Relaxed structures: Pt3In

Biaxial strain was applied to Pt3In in the (111) plane. Positive strain is tensile. The atoms and the rest of the lattice relaxed, so that the only stress is the imposed one.

Pt3In (Pm-3m), -1.6% biaxial strain in the (111) plane, relaxed in PBEsol (GPAW):
{"group": "R-3m", "cell": {"a": 5.556, "c": 7.018}, "sites": [["In", "3a", 0, 0, 0], ["Pt", "9e", 0, 0.5, 0]]}

Pt3In (Pm-3m), -0.8% biaxial strain in the (111) plane, relaxed in PBEsol (GPAW):
{"group": "R-3m", "cell": {"a": 5.601, "c": 6.967}, "sites": [["In", "3a", 0, 0, 0], ["Pt", "9e", 0, 0.5, 0]]}

Pt3In (Pm-3m), +0.8% biaxial strain in the (111) plane, relaxed in PBEsol (GPAW):
{"group": "R-3m", "cell": {"a": 5.691, "c": 6.863}, "sites": [["In", "3a", 0, 0, 0], ["Pt", "9e", 0, 0.5, 0]]}

Pt3In (Pm-3m), +1.6% biaxial strain in the (111) plane, relaxed in PBEsol (GPAW):
{"group": "R-3m", "cell": {"a": 5.736, "c": 6.813}, "sites": [["In", "3a", 0, 0, 0], ["Pt", "9e", 0, 0.5, 0]]}

Pt3In (Pm-3m), +1.6% biaxial strain in the (111) plane, other dimensions held, relaxed in PBEsol (GPAW):
{"group": "R-3m", "cell": {"a": 5.736, "c": 6.915}, "sites": [["In", "3a", 0, 0, 0], ["Pt", "9e", 0, 0.5, 0]]}
